Computed properties of Mg2ZnCdSeTe3 (Pm)

Mg2ZnCdSeTe3 was modelled from Mg2Cd2SeTe3 (Pm; itself made from CdTe by substitution) by replacing 50% of the Cd by Hg in an ordered pattern, then replacing Hg by Zn.

How was it computed?
HSE06: hybrid DFT (VASP), gave the structure
r2SCAN: meta-GGA DFT (VASP), relaxed for itself
MACE-MPA-0: machine-learned potential, relaxed for itself

Computing times, on virtual CPUs of a shared Intel Xeon server
Method | k-points | One run
HSE06 (VASP) | 2×4×2 | 5.4 min on 4 CPUs
r2SCAN (VASP) | 3×5×3 | 4.7 min on 1 CPU
rSCAN (VASP) | 3×5×3 | 8.6 min on 1 CPU
r2SCANh (VASP) | 2×3×2 | 2 min on 4 CPUs
MACE-MPA-0 | n/a | under 1 s on 1 CPU
One run is the wall time to compute the 8-atom cell from scratch, at fixed geometry with those k-points, plus any analysis of its bands, orbitals and charges, which differs between methods. Semilocal runs correct the energies, forces and stresses of HSE06 (VASP) for a coarse k-mesh, and a single run's time leaves them out.

Spin-orbit coupling is left out of the properties listed below, though the crystal holds Te. The HSE06 k-mesh is coarse, which can put its gap about 0.05 eV off.

Where are the atoms?
The crystal is monoclinic (Pm). Its primitive cell in extended XYZ format, in Å:
8
Lattice="7.2268 0 -0.0068 0 4.4389 0 -0.007 0 7.7506" pbc="T T T"
Mg 3.528 2.219 2.417
Mg 7.17 2.219 5.14
Se 2.638 0 1.357
Zn 0.138 0 1.32
Cd 3.56 0 6.593
Te 6.361 2.219 2.466
Te 2.712 2.219 5.092
Te 6.385 0 6.586

What does the calculation predict?
Band gap (eV): HSE06 gives 2.29, r2SCAN gives 1.98
Formation energy (eV/atom): HSE06 gives −0.870, r2SCAN gives −0.867, MACE-MPA-0 gives −0.746
Volume per atom (Å³): HSE06 gives 31.08, r2SCAN gives 30.99, MACE-MPA-0 gives 32.15
Bulk modulus (GPa): MACE-MPA-0 gives 38
Harmonic-mean electron mass (m_e): HSE06 gives 0.161, r2SCAN gives 0.166

In HSE06 the gap is direct; the valence edge is mainly Te p. Local-orbital LDA in the program SIESTA disagrees on the band gap, giving 1.32 eV.

What is known of its stability?
At 0 K, MACE-MPA-0 finds no imaginary vibration in a supercell of 16 atoms.